Relaxed structures from a DFT study of Ag on Pb's site in PbZrO3 (Pbam)

They can include metastable forms and reference structures, such as a clean host or a free molecule. Learned potentials proposed many of the starting structures, and made any amorphous part.

A periodic cell (48 O, 16 Pb and 16 Zr atoms), relaxed in HSE06:
80
Lattice="-5.9157 0 8.2202 5.9157 0 8.2202 0 11.8259 0" pbc="T T T"
O 0.186 2.825 1.833
O -0.185 9 1.833
Zr 1.409 4.451 2.059
Zr -1.408 7.374 2.059
O -0.001 5.912 2.19
O 0 0 2.416
Pb 1.112 1.47 4.11
O -1.324 1.806 4.11
O 1.633 4.107 4.11
Pb -1.846 4.444 4.108
Pb 1.846 7.382 4.112
O -1.633 7.719 4.11
O 1.324 10.019 4.11
Pb -1.112 10.356 4.11
O 0 0 5.804
O -2.957 5.912 5.804
O 2.959 5.912 5.804
O -2.958 0 6.031
O 2.958 0 6.03
O 0.001 5.914 6.03
Zr -1.549 1.462 6.161
Zr 4.366 1.462 6.161
Zr 1.408 4.452 6.161
Zr -1.409 7.375 6.162
Zr -4.367 10.364 6.161
Zr 1.549 10.364 6.161
O 0.185 2.826 6.388
O -2.774 3.086 6.388
O 3.142 3.086 6.388
O -3.144 8.737 6.388
O 2.772 8.737 6.388
O -0.186 9.001 6.387
O -1.18 1.179 8.221
O 4.736 1.179 8.221
Pb -4.749 1.559 8.219
Pb 1.167 1.559 8.219
Pb -1.792 4.354 8.219
Pb 4.124 4.354 8.219
O -4.138 4.734 8.22
O 1.778 4.734 8.22
O -1.778 7.092 8.22
O 4.138 7.092 8.22
Pb -4.124 7.472 8.222
Pb 1.791 7.472 8.222
Pb -1.167 10.267 8.222
Pb 4.749 10.267 8.222
O -4.736 10.646 8.22
O 1.18 10.646 8.22
O 0.186 2.825 10.053
O -2.772 3.089 10.053
O 3.144 3.089 10.053
O -3.142 8.74 10.052
O 2.774 8.74 10.052
O -0.185 9 10.053
Zr -1.549 1.462 10.279
Zr 4.367 1.462 10.279
Zr 1.409 4.451 10.279
Zr -1.408 7.375 10.279
Zr -4.366 10.364 10.279
Zr 1.549 10.364 10.279
O -2.958 0 10.41
O 2.958 0.001 10.41
O -0.001 5.912 10.41
O 0 0 10.637
O -2.959 5.914 10.637
O 2.956 5.914 10.637
Pb 1.112 1.47 12.33
O -1.324 1.806 12.33
O 1.633 4.107 12.33
Pb -1.846 4.444 12.329
Pb 1.846 7.382 12.332
O -1.633 7.719 12.331
O 1.324 10.02 12.33
Pb -1.112 10.356 12.33
O 0 0 14.024
O 0.001 5.914 14.251
Zr 1.408 4.451 14.381
Zr -1.409 7.375 14.382
O 0.185 2.826 14.608
O -0.186 9.001 14.608

A periodic cell (1 Ag, 48 O, 15 Pb and 16 Zr atoms, charge +1), relaxed in HSE06:
80
Lattice="-5.9157 0 8.2202 5.9157 0 8.2202 0 11.8259 0" pbc="T T T"
O -0.069 8.856 1.728
Zr -1.383 7.368 2.033
O 0.245 2.742 2.114
O -0.041 5.821 2.169
O -0.217 11.582 2.173
O -1.322 1.494 4.105
Ag 0.36 2.579 4.105
O 1.692 4.029 4.105
Pb -1.925 4.645 4.102
Pb 1.853 7.467 4.115
O -1.606 7.648 4.106
O 1.258 10.081 4.106
Pb -1.093 10.455 4.107
O -2.994 5.915 5.786
O 2.908 5.93 5.755
O -0.033 5.828 6.04
O -0.211 11.586 6.038
O 2.933 0.041 6.089
Zr 4.334 1.491 6.136
O 0.241 2.746 6.095
Zr 1.556 10.421 6.145
O -3.098 0.108 6.165
Zr -1.56 1.4 6.235
Zr 1.511 4.513 6.218
Zr -1.381 7.366 6.179
Zr -4.405 10.343 6.151
O -2.748 3.075 6.377
O 3.21 3.163 6.421
O -3.07 8.787 6.382
O 2.791 8.763 6.361
O -0.072 8.86 6.485
Pb -4.656 1.414 8.06
Pb -1.141 10.284 8.094
O -1.145 1.315 8.235
O 4.77 1.312 8.198
Pb -1.747 4.351 8.157
O -4.161 4.699 8.204
O 1.754 4.703 8.228
O -1.782 7.039 8.228
O 4.133 7.043 8.203
Pb -4.138 7.568 8.237
Pb 1.777 7.57 8.197
O -4.701 10.672 8.205
O 1.216 10.673 8.227
Pb 4.17 4.353 8.274
Pb 4.774 10.284 8.341
Pb 1.261 1.414 8.368
O -2.698 3.17 10.018
O 2.851 8.794 10.048
O -0.09 8.911 10.01
O 0.258 2.75 10.14
O 3.172 3.08 10.056
O -3.118 8.769 10.064
Zr 4.356 1.4 10.196
Zr -4.408 4.515 10.214
O -2.99 0.046 10.34
O 2.81 0.115 10.268
Zr -1.583 1.488 10.296
Zr 1.393 4.442 10.274
Zr -1.403 7.399 10.267
Zr 1.51 10.342 10.282
Zr -4.361 10.419 10.287
O -0.093 5.82 10.441
O 2.917 5.919 10.647
O -0.069 11.775 10.61
O -3.013 5.934 10.677
Pb 1.121 1.55 12.32
O -1.316 1.816 12.326
O 1.608 4.102 12.326
Pb -1.688 4.497 12.316
Pb 1.854 7.442 12.334
O -1.631 7.707 12.326
O 1.33 10.038 12.326
Pb -1.142 10.451 12.332
O -0.065 11.777 14.044
O -0.083 5.827 14.211
Zr 1.393 4.439 14.377
Zr -1.401 7.397 14.385
O 0.252 2.755 14.517
O -0.095 8.915 14.636

A periodic cell (1 Ag, 48 O, 15 Pb and 16 Zr atoms, net moment 1 μB), relaxed in HSE06:
80
Lattice="-5.9157 0 8.2202 5.9157 0 8.2202 0 11.8259 0" pbc="T T T"
O 0.182 2.855 1.864
O -0.204 9.072 1.873
Zr -1.391 7.406 2.066
O 0.039 5.943 2.217
O 0.115 0.146 2.526
Ag 1.043 1.798 3.59
O -1.572 1.817 4.106
O 1.667 3.859 4.097
Pb -1.836 4.466 4.066
O -1.627 7.714 4.115
O 1.36 9.988 4.119
Pb 1.835 7.482 4.206
Pb -1.064 10.385 4.19
O 0.051 0.032 5.838
O 3.013 5.838 5.76
O -2.893 5.87 5.826
O 0.087 5.948 5.989
Zr -1.477 1.47 6.107
Zr 1.565 10.434 6.149
O 3.096 11.729 6.092
O -2.871 11.764 6.102
Zr 4.384 1.465 6.164
Zr 1.435 4.41 6.151
Zr -1.375 7.36 6.168
Zr -4.339 10.386 6.174
O 2.725 8.684 6.335
O -0.214 9.038 6.319
O -3.171 8.692 6.352
O 0.092 2.921 6.504
O -2.816 3.034 6.48
O 3.123 3.043 6.47
Pb -4.71 1.531 8.138
O -1.165 1.137 8.238
O 4.776 1.159 8.235
Pb 1.155 1.569 8.233
Pb -1.742 4.281 8.174
Pb 4.116 4.353 8.218
O -4.165 4.769 8.233
O 1.779 4.769 8.201
O -1.759 7.141 8.226
O 4.158 7.135 8.215
Pb -4.108 7.497 8.2
Pb 1.794 7.497 8.215
Pb -1.165 10.328 8.198
Pb 4.734 10.282 8.181
O -4.73 10.632 8.238
O 1.2 10.581 8.216
O 0.191 2.853 10.041
O -2.758 3.074 10.005
O 3.134 3.071 9.99
O -3.149 8.739 10.072
O 2.766 8.71 10.074
O -0.183 9.012 10.105
Zr -1.536 1.447 10.278
Zr 4.333 1.447 10.286
Zr -4.438 4.533 10.255
Zr 1.419 4.482 10.267
Zr -1.401 7.396 10.284
Zr -4.342 10.377 10.305
Zr 1.55 10.352 10.279
O 0.006 5.926 10.428
O -2.899 11.79 10.387
O 3.009 11.774 10.353
O 0.064 0.03 10.62
O 3.007 5.887 10.612
O -2.928 5.878 10.693
Pb 1.142 1.473 12.31
O -1.304 1.793 12.34
O 1.66 4.108 12.323
Pb -1.779 4.444 12.302
O -1.622 7.751 12.336
O 1.364 10.028 12.343
Pb 1.874 7.44 12.368
Pb -1.089 10.315 12.368
O 0.09 0.05 14.073
O 0.053 5.949 14.241
Zr 1.441 4.451 14.382
Zr -1.396 7.36 14.378
O 0.169 2.862 14.62
O -0.211 9.031 14.56

A periodic cell (1 Ag, 48 O, 15 Pb and 16 Zr atoms, charge -1), relaxed in HSE06:
80
Lattice="-5.9157 0 8.2202 5.9157 0 8.2202 0 11.8259 0" pbc="T T T"
O 0.087 2.907 1.716
O -0.205 9.016 1.866
Zr 1.407 4.428 2.06
Zr -1.398 7.38 2.054
O 0.038 5.937 2.21
O 0.027 0.024 2.401
Ag 1.161 1.579 4.108
O -1.55 1.795 4.108
O 1.65 3.99 4.106
Pb -1.864 4.462 4.1
Pb 1.831 7.444 4.11
O -1.644 7.703 4.108
O 1.328 9.988 4.106
Pb -1.081 10.416 4.106
O 0.029 0.026 5.815
O -2.918 5.863 5.814
O 2.989 5.864 5.778
O 0.043 5.944 6.004
Zr -1.505 1.467 6.13
Zr 1.542 10.396 6.141
O 3.045 11.741 6.055
O -2.902 11.779 6.084
Zr 4.357 1.452 6.155
Zr 1.409 4.428 6.151
Zr -1.397 7.381 6.161
Zr -4.354 10.373 6.167
O -3.18 8.693 6.348
O 2.727 8.7 6.348
O -0.207 9.018 6.352
O 0.084 2.911 6.494
O -2.824 3.041 6.461
O 3.094 3.034 6.451
O -1.175 1.121 8.237
O 4.739 1.118 8.2
Pb -4.754 1.582 8.189
Pb 1.163 1.58 8.239
Pb -1.788 4.311 8.189
Pb 4.128 4.314 8.242
O -4.162 4.77 8.225
O 1.751 4.769 8.208
O -1.78 7.132 8.219
O 4.137 7.133 8.215
Pb -4.137 7.478 8.233
Pb 1.78 7.479 8.203
Pb -1.18 10.314 8.216
Pb 4.735 10.314 8.219
O -4.731 10.597 8.22
O 1.184 10.601 8.213
O 0.153 2.853 10.03
O -2.815 3.039 9.988
O 3.099 3.048 9.978
O -3.185 8.704 10.086
O 2.744 8.699 10.082
O -0.213 9.029 10.101
Zr -1.559 1.451 10.28
Zr 4.412 1.465 10.305
Zr 1.406 4.463 10.264
Zr -1.416 7.385 10.272
Zr -4.374 10.396 10.293
Zr 1.561 10.371 10.267
O 0.019 5.943 10.414
O -2.876 11.746 10.378
O 3.008 11.784 10.354
O 0.059 0.037 10.621
O 2.991 5.869 10.622
O -2.932 5.869 10.656
Pb 1.139 1.462 12.322
O -1.327 1.787 12.328
O 1.641 4.096 12.326
Pb -1.85 4.477 12.319
Pb 1.859 7.451 12.336
O -1.638 7.726 12.327
O 1.357 10.031 12.327
Pb -1.097 10.312 12.332
O 0.062 0.038 14.033
O 0.028 5.95 14.24
Zr 1.407 4.461 14.387
Zr -1.415 7.381 14.382
O -0.219 9.034 14.548
O 0.146 2.859 14.632

A periodic cell (1 Ag, 48 O, 15 Pb and 16 Zr atoms, charge -2, net moment 1 μB), relaxed in HSE06:
80
Lattice="-5.9157 0 8.2202 5.9157 0 8.2202 0 11.8259 0" pbc="T T T"
O 0.07 2.92 1.696
O -0.182 8.981 1.886
Zr -1.487 1.468 2.095
Zr 1.393 4.427 2.062
Zr -1.404 7.392 2.051
O 0.026 5.943 2.171
O -0.02 11.781 2.292
Ag 1.519 1.419 4.111
O -1.543 1.75 4.107
O 1.617 4.183 4.106
Pb -1.875 4.464 4.101
Pb 1.808 7.418 4.115
O -1.649 7.708 4.108
O 1.336 10.011 4.107
Pb -1.069 10.418 4.104
O -2.918 5.859 5.794
O 2.999 5.874 5.81
O -0.018 11.783 5.921
O 0.035 5.949 6.045
Zr -1.489 1.467 6.119
Zr 4.317 1.45 6.12
O -2.906 11.78 6.116
Zr 1.393 4.424 6.152
Zr -1.402 7.391 6.163
Zr -4.359 10.38 6.171
Zr 1.54 10.387 6.156
O 3.135 11.625 6.191
O -3.185 8.693 6.335
O 2.705 8.67 6.34
O -0.183 8.984 6.333
O 0.066 2.922 6.516
O -2.843 3.031 6.457
O 3.096 3.056 6.457
Pb -4.78 1.586 8.147
O 4.719 1.147 8.177
Pb -1.797 4.307 8.191
Pb 4.123 4.306 8.24
O -4.172 4.791 8.214
O 1.745 4.79 8.22
O -1.783 7.145 8.216
O 4.134 7.145 8.217
Pb -4.147 7.469 8.242
Pb 1.768 7.469 8.194
Pb -1.202 10.401 8.209
Pb 4.711 10.406 8.231
O -4.728 10.557 8.21
O 1.19 10.564 8.223
O -1.193 1.148 8.259
Pb 1.132 1.582 8.287
O 0.123 2.885 10.012
O 3.081 3.039 9.984
O -2.821 3.056 9.974
O -3.205 8.675 10.09
O 2.736 8.7 10.096
O -0.234 9.048 10.133
O -2.788 11.632 10.241
Zr -1.6 1.451 10.314
Zr 1.399 4.468 10.265
Zr -1.426 7.392 10.264
Zr -4.375 10.385 10.277
Zr 1.557 10.379 10.264
O 3.008 11.782 10.32
O 0.023 5.961 10.41
O 0.076 0.06 10.597
O -2.918 5.875 10.619
O 2.993 5.864 10.643
Pb 1.147 1.444 12.322
O -1.198 1.804 12.327
O 1.625 4.095 12.327
Pb -1.874 4.525 12.326
Pb 1.861 7.445 12.333
O -1.661 7.721 12.327
O 1.352 10.051 12.327
Pb -1.09 10.281 12.332
O 0.078 0.06 14.056
O 0.025 5.964 14.243
Zr 1.399 4.467 14.388
Zr -1.425 7.392 14.391
O -0.24 9.052 14.515
O 0.119 2.889 14.648

A periodic cell (1 Ag, 48 O, 15 Pb and 16 Zr atoms, charge -3), relaxed in HSE06:
80
Lattice="-5.9157 0 8.2202 5.9157 0 8.2202 0 11.8259 0" pbc="T T T"
O 0.068 2.917 1.695
Zr -1.403 7.402 2.039
O -0.139 8.942 2.008
Zr -1.473 1.475 2.09
Zr 1.386 4.429 2.059
O 0.003 5.925 2.163
O -0.023 11.775 2.229
Ag 1.895 1.265 4.107
O -1.531 1.72 4.101
O 1.612 4.239 4.1
Pb -1.89 4.481 4.094
Pb 1.78 7.484 4.089
O -1.686 7.712 4.1
O 1.393 10.004 4.101
Pb -1.048 10.315 4.122
O -2.937 5.87 5.763
O 3 5.874 5.848
Zr 4.266 1.437 6.009
O 0.006 5.929 6.043
O -0.022 11.776 5.964
Zr -1.476 1.474 6.113
Zr 1.386 4.431 6.14
Zr -1.404 7.399 6.161
O -0.153 8.956 6.185
Zr -4.38 10.386 6.169
Zr 1.543 10.421 6.157
O -2.885 11.763 6.161
O -3.193 8.696 6.326
O 2.694 8.664 6.341
O -2.844 3.029 6.433
O 3.107 3.069 6.443
O 3.224 11.516 6.397
O 0.067 2.918 6.509
Pb -4.825 1.589 8.078
O 4.702 1.168 8.156
Pb -1.793 4.269 8.213
Pb 4.126 4.273 8.205
O -4.18 4.778 8.206
O 1.74 4.778 8.215
O -1.779 7.171 8.204
O 4.135 7.163 8.218
Pb -4.156 7.517 8.247
Pb 1.764 7.506 8.176
O -4.723 10.468 8.202
Pb -1.306 10.534 8.222
O 1.186 10.474 8.217
Pb 4.609 10.542 8.208
O -1.212 1.161 8.267
Pb 1.089 1.586 8.341
O 0.095 2.924 9.971
O 3.076 3.036 9.995
O -2.812 3.064 9.971
O -2.695 11.515 10.031
O -3.22 8.661 10.089
O 2.727 8.7 10.09
Zr -1.437 7.391 10.242
O -0.252 9.061 10.221
Zr 1.542 10.388 10.25
Zr 1.391 4.472 10.257
Zr -4.381 10.422 10.264
O 3.027 11.769 10.252
Zr -1.654 1.436 10.414
O 0.02 5.972 10.417
O 0.098 0.108 10.554
O -2.917 5.875 10.571
O 2.975 5.873 10.66
Pb 1.224 1.442 12.319
O -0.98 1.933 12.321
O 1.619 4.079 12.321
Pb -1.886 4.557 12.326
Pb 1.856 7.436 12.322
O -1.705 7.72 12.32
O 1.374 10.104 12.319
Pb -1.089 10.186 12.31
O 0.104 0.113 14.092
O 0.017 5.972 14.222
Zr 1.39 4.476 14.384
Zr -1.439 7.397 14.398
O -0.25 9.058 14.422
O 0.095 2.926 14.67

A periodic cell (1 Ag, 48 O, 15 Pb and 16 Zr atoms, charge -2, net moment 1 μB), relaxed in HSE06:
80
Lattice="-5.9157 0 8.2202 5.9157 0 8.2202 0 11.8259 0" pbc="T T T"
O 0.069 2.919 1.689
Zr -1.404 7.399 2.043
O -0.167 8.974 1.985
Zr -1.473 1.472 2.094
Zr 1.388 4.433 2.055
O 0.011 5.932 2.172
O 0.015 11.806 2.265
Ag 1.551 1.385 4.107
O -1.545 1.735 4.1
O 1.624 4.174 4.101
Pb -1.874 4.473 4.094
Pb 1.798 7.479 4.089
O -1.683 7.714 4.1
O 1.395 10.032 4.102
Pb -1.062 10.327 4.12
O -2.93 5.862 5.766
O 3.001 5.87 5.819
O 0.019 11.807 5.927
O 0.013 5.935 6.033
Zr -1.475 1.471 6.106
Zr 4.32 1.454 6.103
Zr 1.387 4.435 6.146
Zr -1.406 7.397 6.157
O -0.179 8.986 6.209
Zr -4.358 10.384 6.168
Zr 1.536 10.397 6.159
O -2.867 11.754 6.155
O -3.186 8.688 6.331
O 2.711 8.67 6.342
O 3.168 11.606 6.26
O -2.847 3.021 6.449
O 3.095 3.05 6.447
O 0.068 2.92 6.513
Pb -4.777 1.593 8.116
O -1.192 1.134 8.248
O 4.721 1.138 8.174
Pb -1.806 4.302 8.195
Pb 4.113 4.304 8.222
O -4.18 4.786 8.206
O 1.738 4.784 8.214
O -1.771 7.158 8.206
O 4.143 7.15 8.215
Pb -4.145 7.512 8.237
Pb 1.774 7.503 8.188
O -4.724 10.487 8.206
Pb -1.266 10.501 8.234
O 1.184 10.493 8.215
Pb 4.65 10.507 8.194
Pb 1.137 1.591 8.301
O 0.1 2.903 9.985
O -2.822 3.048 9.967
O 3.074 3.027 9.979
O -3.204 8.669 10.088
O 2.734 8.693 10.084
Zr -1.428 7.386 10.245
O -0.242 9.058 10.211
O -2.749 11.604 10.167
Zr -1.597 1.452 10.319
Zr 1.397 4.469 10.258
Zr -4.386 10.399 10.265
Zr 1.562 10.386 10.252
O 3.044 11.762 10.258
O 0.021 5.963 10.417
O 0.113 0.096 10.526
O -2.915 5.872 10.601
O 2.982 5.865 10.656
Pb 1.165 1.424 12.32
O -1.156 1.794 12.321
O 1.617 4.072 12.321
Pb -1.883 4.539 12.325
Pb 1.854 7.432 12.322
O -1.69 7.733 12.32
O 1.383 10.112 12.319
Pb -1.084 10.175 12.31
O 0.117 0.101 14.12
O 0.018 5.964 14.222
Zr 1.396 4.472 14.383
Zr -1.43 7.391 14.395
O -0.241 9.057 14.432
O 0.099 2.907 14.658

A periodic cell (48 O, 16 Pb and 16 Zr atoms), relaxed in DD-RSH-CAM:
80
Lattice="-5.9157 0 8.2202 5.9157 0 8.2202 0 11.8259 0" pbc="T T T"
O 0.209 2.825 1.879
O -0.208 9 1.876
Zr 1.407 4.482 2.059
Zr -1.407 7.345 2.059
O -0.002 5.911 2.162
O 0.001 0.001 2.369
Pb 1.07 1.537 4.111
O -1.305 1.789 4.11
O 1.652 4.124 4.11
Pb -1.89 4.374 4.109
Pb 1.89 7.452 4.112
O -1.652 7.702 4.11
O 1.305 10.037 4.11
Pb -1.07 10.288 4.109
O 2.959 5.912 5.85
O 0 -0.001 5.852
O -2.957 5.912 5.851
O -2.957 -0.001 6.059
O 2.958 0 6.059
O 0.002 5.914 6.058
Zr -1.551 1.432 6.16
Zr 4.365 1.431 6.161
Zr 1.407 4.481 6.161
Zr -1.408 7.344 6.162
Zr -4.366 10.394 6.16
Zr 1.551 10.395 6.161
O 0.208 2.826 6.344
O -2.751 3.085 6.345
O 3.165 3.086 6.343
O -3.166 8.739 6.343
O 2.748 8.737 6.342
O -0.209 9.001 6.342
O -1.198 1.311 8.221
O 4.719 1.311 8.221
Pb -4.788 1.658 8.218
Pb 1.129 1.658 8.219
Pb -1.83 4.255 8.219
Pb 4.085 4.254 8.219
O -4.156 4.602 8.22
O 1.76 4.603 8.22
O -1.76 7.224 8.221
O 4.155 7.223 8.22
Pb -4.086 7.571 8.221
Pb 1.831 7.572 8.222
Pb -1.127 10.168 8.222
Pb 4.787 10.168 8.221
O -4.718 10.515 8.22
O 1.197 10.515 8.219
O 0.209 2.825 10.097
O -2.75 3.087 10.098
O 3.167 3.089 10.098
O -3.165 8.741 10.095
O 2.751 8.74 10.097
O -0.208 8.999 10.097
Zr -1.55 1.432 10.28
Zr 4.365 1.431 10.28
Zr 1.406 4.481 10.28
Zr -1.408 7.345 10.281
Zr -4.365 10.394 10.28
Zr 1.551 10.395 10.279
O -2.958 0.001 10.381
O 2.957 0 10.381
O -0.001 5.913 10.381
O -0.001 0 10.589
O -2.959 5.914 10.59
O 2.957 5.914 10.59
Pb 1.07 1.54 12.329
O -1.306 1.788 12.331
O 1.653 4.124 12.329
Pb -1.886 4.375 12.326
Pb 1.886 7.45 12.335
O -1.653 7.702 12.331
O 1.306 10.037 12.33
Pb -1.071 10.286 12.332
O 0.001 0 14.071
O 0.001 5.913 14.28
Zr 1.408 4.481 14.38
Zr -1.407 7.345 14.381
O 0.207 2.826 14.564
O -0.209 9.001 14.563

A periodic cell (1 Ag, 48 O, 15 Pb and 16 Zr atoms, charge +1), relaxed in DD-RSH-CAM:
80
Lattice="-5.9157 0 8.2202 5.9157 0 8.2202 0 11.8259 0" pbc="T T T"
O -0.05 11.745 1.692
Zr -1.409 7.322 2.016
O 0.235 2.809 2.144
O 0.01 5.891 2.094
O -0.23 8.985 2.054
O -1.172 1.403 4.106
Ag 0.373 2.643 4.106
O 1.637 4.137 4.103
Pb -1.977 4.577 4.11
Pb 1.859 7.482 4.123
O -1.629 7.623 4.107
Pb -1.138 9.978 4.105
O 1.216 10.277 4.106
O -2.955 5.888 5.819
O 2.939 5.931 5.811
Zr 4.324 1.448 6.126
O 0.23 2.809 6.066
O 0.014 5.887 6.108
Zr -4.395 10.378 6.144
Zr 1.554 10.449 6.133
O 2.972 0.002 6.216
Zr -1.527 1.372 6.198
O -2.742 3.045 6.228
Zr 1.514 4.533 6.231
Zr -1.399 7.312 6.196
O -3.17 8.727 6.182
O 2.724 8.737 6.192
O -0.231 8.985 6.161
O -2.974 0.001 6.283
O 3.219 3.15 6.252
O -0.048 11.75 6.525
Pb -4.786 1.452 7.986
Pb -1.77 4.086 8.15
Pb -1.093 10.292 8.107
O 4.64 1.748 8.21
O -1.286 1.751 8.226
O -4.174 4.462 8.202
O 1.728 4.476 8.234
O -1.738 7.368 8.226
O 4.176 7.379 8.204
Pb 1.802 7.76 8.168
O -4.604 10.07 8.214
O 1.312 10.075 8.217
Pb 4.138 4.082 8.273
Pb -4.116 7.759 8.25
Pb 4.821 10.296 8.308
Pb 1.137 1.457 8.447
O 0.022 0.036 9.978
O 2.933 0.008 10.148
O -2.951 0 10.215
Zr 4.387 1.369 10.233
O 3.169 3.041 10.196
O -2.67 3.168 10.221
Zr -4.428 4.537 10.194
O -3.187 8.729 10.236
Zr -1.587 1.428 10.302
O 0.255 2.801 10.286
Zr 1.398 4.506 10.256
Zr -1.417 7.353 10.259
O 2.752 8.733 10.251
O -0.193 8.984 10.342
Zr -4.366 10.44 10.299
Zr 1.521 10.373 10.287
O -0.057 5.869 10.393
O -2.972 5.91 10.645
O 2.954 5.892 10.615
Pb -1.786 4.375 12.234
O -1.214 1.562 12.324
Pb 1.158 1.796 12.323
O 1.625 4.146 12.328
Pb 1.861 7.526 12.339
O -1.677 7.69 12.328
Pb -1.163 10.005 12.338
O 1.257 10.33 12.326
O -0.021 5.896 14.287
O -0.199 8.991 14.308
O 0.254 2.799 14.376
Zr 1.396 4.499 14.395
Zr -1.411 7.337 14.391
O 0.025 0.034 14.678

A periodic cell (1 Ag, 48 O, 15 Pb and 16 Zr atoms, net moment 1 μB), relaxed in DD-RSH-CAM:
80
Lattice="-5.9157 0 8.2202 5.9157 0 8.2202 0 11.8259 0" pbc="T T T"
O 0.171 2.884 1.906
O -0.217 9.059 1.89
Zr -1.392 7.379 2.071
O 0.043 5.95 2.185
O 0.107 0.145 2.445
Ag 1.119 1.814 3.535
Pb -1.865 4.366 4.029
O -1.53 1.791 4.111
O 1.69 3.937 4.08
O -1.637 7.695 4.116
O 1.32 10.025 4.125
Pb 1.863 7.532 4.237
Pb -1.047 10.308 4.212
O 2.999 5.867 5.803
O -2.913 5.889 5.875
O 0.073 5.92 6.021
O -0.035 11.751 5.97
Zr -1.477 1.452 6.101
Zr 1.427 4.415 6.145
O -2.929 11.821 6.128
O 3.024 11.789 6.08
Zr 4.369 1.443 6.165
Zr -1.372 7.309 6.163
Zr -4.339 10.418 6.166
Zr 1.572 10.44 6.158
O -3.16 8.728 6.323
O 2.724 8.699 6.289
O -0.206 8.988 6.293
O -2.79 3.047 6.434
O 3.162 3.075 6.4
O 0.135 2.879 6.453
Pb -4.747 1.562 8.052
O -1.19 1.285 8.249
O 4.755 1.315 8.234
Pb -1.78 4.195 8.175
Pb 4.075 4.263 8.239
O 1.777 4.647 8.209
O -4.162 4.658 8.233
O -1.734 7.25 8.224
O 4.172 7.264 8.213
Pb -4.054 7.6 8.204
Pb 1.833 7.573 8.223
Pb -1.105 10.244 8.15
Pb 4.796 10.173 8.185
O 1.235 10.436 8.219
O -4.71 10.52 8.235
Pb 1.106 1.639 8.259
O 0.217 2.858 10.107
O -2.743 3.077 10.072
O 3.166 3.077 10.065
O 2.744 8.706 10.129
O -3.156 8.758 10.106
O -0.208 9.03 10.144
Zr -1.548 1.422 10.28
Zr 4.341 1.4 10.302
Zr 1.415 4.516 10.272
Zr -4.42 4.586 10.256
Zr -1.397 7.386 10.284
Zr -4.351 10.405 10.306
Zr 1.545 10.376 10.284
O 2.997 11.771 10.344
O 0.024 5.952 10.4
O -2.916 11.802 10.399
O 0.064 0.039 10.558
O -2.912 5.897 10.631
O 3.018 5.883 10.557
Pb 1.096 1.55 12.296
O -1.292 1.778 12.343
O 1.687 4.133 12.322
Pb -1.842 4.368 12.312
O -1.632 7.745 12.338
O 1.325 10.053 12.346
Pb 1.903 7.498 12.369
Pb -1.071 10.234 12.355
O 0.063 0.045 14.163
O 0.04 5.931 14.258
Zr 1.445 4.484 14.383
Zr -1.389 7.321 14.379
O 0.217 2.84 14.549
O -0.215 9.014 14.536

A periodic cell (1 Ag, 48 O, 15 Pb and 16 Zr atoms, charge -1), relaxed in DD-RSH-CAM:
80
Lattice="-5.9157 0 8.2202 5.9157 0 8.2202 0 11.8259 0" pbc="T T T"
O 0.123 2.888 1.764
O -0.216 9.002 1.895
Zr 1.402 4.449 2.061
Zr -1.401 7.348 2.061
O 0.031 5.93 2.175
O 0.004 11.815 2.337
Ag 1.131 1.608 4.107
O -1.494 1.781 4.107
O 1.671 4.053 4.106
Pb -1.898 4.386 4.098
Pb 1.861 7.492 4.111
O -1.654 7.687 4.108
O 1.308 10.008 4.107
Pb -1.062 10.349 4.107
O 2.988 5.873 5.825
O -2.921 5.87 5.859
O 0.007 11.818 5.878
O 0.037 5.934 6.039
Zr -1.506 1.444 6.123
Zr 1.546 10.421 6.139
O -2.914 11.792 6.086
O 3.011 11.774 6.055
Zr 4.355 1.434 6.158
Zr 1.405 4.447 6.151
Zr -1.398 7.345 6.154
Zr -4.351 10.409 6.159
O -3.19 8.706 6.305
O 2.72 8.709 6.309
O -0.218 9.004 6.321
O 0.121 2.89 6.448
O 3.121 3.045 6.396
O -2.792 3.053 6.408
O -1.197 1.248 8.236
O 4.718 1.243 8.201
Pb -4.803 1.658 8.187
Pb 1.113 1.657 8.243
Pb -1.835 4.239 8.184
Pb 4.081 4.24 8.248
O -4.172 4.654 8.223
O 1.741 4.652 8.211
O -1.766 7.249 8.218
O 4.151 7.25 8.216
Pb -4.095 7.572 8.228
Pb 1.821 7.574 8.207
Pb -1.123 10.222 8.207
Pb 4.792 10.22 8.227
O -4.706 10.467 8.218
O 1.21 10.471 8.214
O -2.788 3.051 10.045
O 3.129 3.059 10.033
O 0.183 2.851 10.08
O -3.193 8.713 10.123
O 2.732 8.712 10.123
O -0.23 9.022 10.132
Zr -1.561 1.431 10.277
Zr 4.41 1.442 10.31
Zr 1.407 4.492 10.266
Zr -1.415 7.353 10.274
Zr -4.37 10.419 10.295
Zr 1.564 10.406 10.275
O 0.019 5.943 10.389
O -2.909 11.778 10.379
O 2.997 11.795 10.351
O 0.047 0.028 10.571
O -2.931 5.876 10.61
O 2.993 5.872 10.575
Pb 1.083 1.524 12.319
O -1.3 1.766 12.328
O 1.665 4.119 12.327
Pb -1.902 4.426 12.316
Pb 1.889 7.509 12.337
O -1.651 7.714 12.327
O 1.333 10.037 12.327
Pb -1.07 10.247 12.334
O 0.049 0.028 14.085
O 0.028 5.948 14.266
Zr 1.409 4.489 14.386
Zr -1.414 7.349 14.38
O -0.234 9.025 14.515
O 0.177 2.855 14.583
